Crystal record: LuPb2TaO6 (P4/mmm)

This crystal was built from LuPb2VO6 (P4/mmm; itself made from PbZrO3 by substitution) by replacing V by Ta.

Structure relaxed by r2SCAN in the program VASP. Relaxed separately: PBEsol (VASP) and the machine-learned potential CHGNet 0.3.0.

Computing times, on virtual CPUs of a shared server
Method | k-points | One run
r2SCAN (VASP) | 8×8×4 | not given
r2SCAN (GPAW) | 8×8×4 | 8.3 min on 8 CPUs
PBEsol (VASP) | 8×8×4 | not given
revTPSS (VASP) | 8×8×4 | not given
CHGNet 0.3.0 | n/a | under 1 s on 1 CPU
One run is the wall time to compute the 10-atom cell from scratch, at fixed geometry with those k-points, plus any analysis of its bands, orbitals and charges, which differs between methods.

A machine-learned potential finds that this structure, once disturbed, distorts and gains at least 79 meV per atom. Spin-orbit coupling is left out of the properties listed below, though the crystal holds Pb.

data_LuPb2TaO6
_symmetry_space_group_name_H-M 'P4/mmm'
_symmetry_Int_Tables_number 123
_cell_length_a 4.156
_cell_length_b 4.156
_cell_length_c 8.301
_cell_angle_alpha 90
_cell_angle_beta 90
_cell_angle_gamma 90
loop_
_atom_site_label
_atom_site_fract_x
_atom_site_fract_y
_atom_site_fract_z
O1 0 0 0.2333
O2 0 0.5 0
O3 0 0.5 0.5
Ta1 0 0 0
Lu1 0 0 0.5
Pb1 0.5 0.5 0.2769

Lu has 6 O at 2.08 to 2.21 Å; Ta has 6 O at 1.94 to 2.08 Å.

Property | Method and value
Band gap (eV) | r2SCAN gives 1.46, PBEsol gives 1.01
Formation energy (eV/atom) | r2SCAN gives −2.484, PBEsol gives −2.311
Volume per atom (Å³) | r2SCAN gives 14.34, PBEsol gives 14.15, CHGNet 0.3.0 gives 14.53

In r2SCAN the gap is direct; the valence edge is mainly Lu f and O p; the conduction edge is mainly Ta d.

At 0 K, CHGNet 0.3.0 finds it unstable, with imaginary vibration at the zone centre (down to 201i cm⁻¹).